Relaxed structures: AlBNSb

A uniaxial stress strained AlBNSb along [010]. Positive strain is tensile. Indices refer to the conventional cell of the ordered crystal (Cm). The atoms and the rest of the lattice relaxed, so that the only stress is the imposed one.

AlBNSb (Cm), relaxed in r2SCAN (VASP):
{"group": "Cm", "cell": {"a": 16.788, "b": 3.12, "c": 4.852, "beta": 95.85}, "sites": [["Al", "2a", 0.097, 0.5, 0.3671], ["Al", "2a", 0.2619, 0.5, 0.0821], ["B", "2a", 0.0303, 0, 0.1498], ["B", "2a", 0.2264, 0, 0.5953], ["N", "2a", 0.2127, 0.5, 0.427], ["N", "2a", 0.2427, 0, 0.8795], ["Sb", "2a", 0.0149, 0.5, 0.8205], ["Sb", "2a", 0.4141, 0.5, 0.3453]]}

AlBNSb (Cm), relaxed in PBEsol (VASP):
{"group": "Cm", "cell": {"a": 16.695, "b": 3.062, "c": 4.899, "beta": 94.49}, "sites": [["Al", "2a", 0.0983, 0.5, 0.3765], ["Al", "2a", 0.2627, 0.5, 0.0731], ["B", "2a", 0.0302, 0, 0.1613], ["B", "2a", 0.227, 0, 0.586], ["N", "2a", 0.2146, 0.5, 0.4243], ["N", "2a", 0.2425, 0, 0.8688], ["Sb", "2a", 0.0126, 0.5, 0.8246], ["Sb", "2a", 0.412, 0.5, 0.352]]}

AlBNSb (Cm), relaxed in vdW-DF-cx (SIESTA):
{"group": "Cm", "cell": {"a": 16.7, "b": 3.089, "c": 4.925, "beta": 92.95}, "sites": [["Al", "2a", 0.0984, 0.5, 0.3771], ["Al", "2a", 0.2646, 0.5, 0.0659], ["B", "2a", 0.0302, 0, 0.1664], ["B", "2a", 0.2278, 0, 0.5817], ["N", "2a", 0.2149, 0.5, 0.4207], ["N", "2a", 0.2428, 0, 0.8656], ["Sb", "2a", 0.012, 0.5, 0.831], ["Sb", "2a", 0.4094, 0.5, 0.3582]]}

AlBNSb (Cm), -0.75% uniaxial strain along [010], relaxed in r2SCAN (VASP):
{"group": "Cm", "cell": {"a": 16.798, "b": 3.097, "c": 4.862, "beta": 95.64}, "sites": [["Al", "2a", 0.0972, 0.5, 0.3678], ["Al", "2a", 0.2622, 0.5, 0.0815], ["B", "2a", 0.0301, 0, 0.1516], ["B", "2a", 0.2264, 0, 0.5944], ["N", "2a", 0.2128, 0.5, 0.4267], ["N", "2a", 0.2428, 0, 0.878], ["Sb", "2a", 0.0148, 0.5, 0.8205], ["Sb", "2a", 0.4138, 0.5, 0.3462]]}

AlBNSb (Cm), -0.75% uniaxial strain along [010], relaxed in PBEsol (VASP):
{"group": "Cm", "cell": {"a": 16.693, "b": 3.038, "c": 4.912, "beta": 94.01}, "sites": [["Al", "2a", 0.0985, 0.5, 0.3777], ["Al", "2a", 0.2631, 0.5, 0.0713], ["B", "2a", 0.0302, 0, 0.1641], ["B", "2a", 0.2271, 0, 0.5845], ["N", "2a", 0.2148, 0.5, 0.4234], ["N", "2a", 0.2425, 0, 0.8663], ["Sb", "2a", 0.0123, 0.5, 0.8263], ["Sb", "2a", 0.4115, 0.5, 0.3531]]}

AlBNSb (Cm), -0.75% uniaxial strain along [010], relaxed in vdW-DF-cx (SIESTA):
{"group": "Cm", "cell": {"a": 16.703, "b": 3.062, "c": 4.944, "beta": 92.15}, "sites": [["Al", "2a", 0.0988, 0.5, 0.3793], ["Al", "2a", 0.2653, 0.5, 0.0627], ["B", "2a", 0.0304, 0, 0.1706], ["B", "2a", 0.228, 0, 0.5799], ["N", "2a", 0.2151, 0.5, 0.4196], ["N", "2a", 0.2428, 0, 0.8624], ["Sb", "2a", 0.0113, 0.5, 0.8331], ["Sb", "2a", 0.4083, 0.5, 0.359]]}

AlBNSb (Cm), -1.5% uniaxial strain along [010], relaxed in r2SCAN (VASP):
{"group": "Cm", "cell": {"a": 16.81, "b": 3.073, "c": 4.879, "beta": 95.4}, "sites": [["Al", "2a", 0.0975, 0.5, 0.3693], ["Al", "2a", 0.2623, 0.5, 0.0807], ["B", "2a", 0.0301, 0, 0.1536], ["B", "2a", 0.2265, 0, 0.5936], ["N", "2a", 0.2131, 0.5, 0.4266], ["N", "2a", 0.2425, 0, 0.8764], ["Sb", "2a", 0.0147, 0.5, 0.8201], ["Sb", "2a", 0.4133, 0.5, 0.3464]]}

AlBNSb (Cm), -1.5% uniaxial strain along [010], relaxed in PBEsol (VASP):
{"group": "Cm", "cell": {"a": 16.699, "b": 3.015, "c": 4.926, "beta": 93.22}, "sites": [["Al", "2a", 0.0989, 0.5, 0.3803], ["Al", "2a", 0.2638, 0.5, 0.0679], ["B", "2a", 0.0303, 0, 0.169], ["B", "2a", 0.2273, 0, 0.5822], ["N", "2a", 0.215, 0.5, 0.4217], ["N", "2a", 0.2427, 0, 0.8626], ["Sb", "2a", 0.0115, 0.5, 0.828], ["Sb", "2a", 0.4104, 0.5, 0.3549]]}

AlBNSb (Cm), -1.5% uniaxial strain along [010], relaxed in vdW-DF-cx (SIESTA):
{"group": "Cm", "cell": {"a": 16.748, "b": 3.039, "c": 4.967, "beta": 91.3}, "sites": [["Al", "2a", 0.0997, 0.5, 0.3828], ["Al", "2a", 0.2661, 0.5, 0.0586], ["B", "2a", 0.0304, 0, 0.1768], ["B", "2a", 0.2281, 0, 0.5781], ["N", "2a", 0.2155, 0.5, 0.418], ["N", "2a", 0.2428, 0, 0.8587], ["Sb", "2a", 0.0106, 0.5, 0.8333], ["Sb", "2a", 0.4068, 0.5, 0.3603]]}

AlBNSb (Cm), -2.25% uniaxial strain along [010], relaxed in r2SCAN (VASP):
{"group": "Cm", "cell": {"a": 16.825, "b": 3.05, "c": 4.901, "beta": 94.82}, "sites": [["Al", "2a", 0.0982, 0.5, 0.3722], ["Al", "2a", 0.2627, 0.5, 0.0772], ["B", "2a", 0.0301, 0, 0.1587], ["B", "2a", 0.2266, 0, 0.5913], ["N", "2a", 0.2134, 0.5, 0.4249], ["N", "2a", 0.2424, 0, 0.8726], ["Sb", "2a", 0.0144, 0.5, 0.8218], ["Sb", "2a", 0.4123, 0.5, 0.3479]]}

AlBNSb (Cm), -2.25% uniaxial strain along [010], relaxed in PBEsol (VASP):
{"group": "Cm", "cell": {"a": 16.755, "b": 2.992, "c": 4.957, "beta": 91.6}, "sites": [["Al", "2a", 0.1004, 0.5, 0.3873], ["Al", "2a", 0.2653, 0.5, 0.0589], ["B", "2a", 0.0304, 0, 0.1807], ["B", "2a", 0.2279, 0, 0.5775], ["N", "2a", 0.2156, 0.5, 0.4174], ["N", "2a", 0.2431, 0, 0.8551], ["Sb", "2a", 0.0101, 0.5, 0.8317], ["Sb", "2a", 0.4073, 0.5, 0.3581]]}

AlBNSb (Cm), -2.25% uniaxial strain along [010], relaxed in vdW-DF-cx (SIESTA):
{"group": "Cm", "cell": {"a": 16.84, "b": 3.016, "c": 5.004, "beta": 90.42}, "sites": [["Al", "2a", 0.1011, 0.5, 0.3881], ["Al", "2a", 0.2669, 0.5, 0.0534], ["B", "2a", 0.03, 0, 0.1846], ["B", "2a", 0.2285, 0, 0.5761], ["N", "2a", 0.2161, 0.5, 0.4159], ["N", "2a", 0.2426, 0, 0.8544], ["Sb", "2a", 0.0104, 0.5, 0.8329], ["Sb", "2a", 0.4044, 0.5, 0.3614]]}

AlBNSb (Cm), -2.25% uniaxial strain along [010], other dimensions held, relaxed in r2SCAN (VASP):
{"group": "Cm", "cell": {"a": 16.787, "b": 3.05, "c": 4.851, "beta": 95.82}, "sites": [["Al", "2a", 0.0978, 0.5, 0.3718], ["Al", "2a", 0.2624, 0.5, 0.0805], ["B", "2a", 0.0295, 0, 0.1561], ["B", "2a", 0.2266, 0, 0.591], ["N", "2a", 0.2133, 0.5, 0.4251], ["N", "2a", 0.2425, 0, 0.8754], ["Sb", "2a", 0.0148, 0.5, 0.8198], ["Sb", "2a", 0.413, 0.5, 0.3471]]}

AlBNSb (Cm), -2.25% uniaxial strain along [010], other dimensions held, relaxed in PBEsol (VASP):
{"group": "Cm", "cell": {"a": 16.698, "b": 2.992, "c": 4.901, "beta": 94.43}, "sites": [["Al", "2a", 0.0995, 0.5, 0.3855], ["Al", "2a", 0.2633, 0.5, 0.0679], ["B", "2a", 0.0294, 0, 0.1728], ["B", "2a", 0.2276, 0, 0.5783], ["N", "2a", 0.2156, 0.5, 0.4184], ["N", "2a", 0.2421, 0, 0.8611], ["Sb", "2a", 0.0124, 0.5, 0.8275], ["Sb", "2a", 0.4102, 0.5, 0.3551]]}

AlBNSb (Cm), -2.25% uniaxial strain along [010], other dimensions held, relaxed in vdW-DF-cx (SIESTA):
{"group": "Cm", "cell": {"a": 16.696, "b": 3.016, "c": 4.928, "beta": 92.68}, "sites": [["Al", "2a", 0.1001, 0.5, 0.3878], ["Al", "2a", 0.2655, 0.5, 0.0587], ["B", "2a", 0.0292, 0, 0.1804], ["B", "2a", 0.2286, 0, 0.5733], ["N", "2a", 0.2161, 0.5, 0.414], ["N", "2a", 0.2421, 0, 0.857], ["Sb", "2a", 0.0116, 0.5, 0.8335], ["Sb", "2a", 0.4068, 0.5, 0.3621]]}
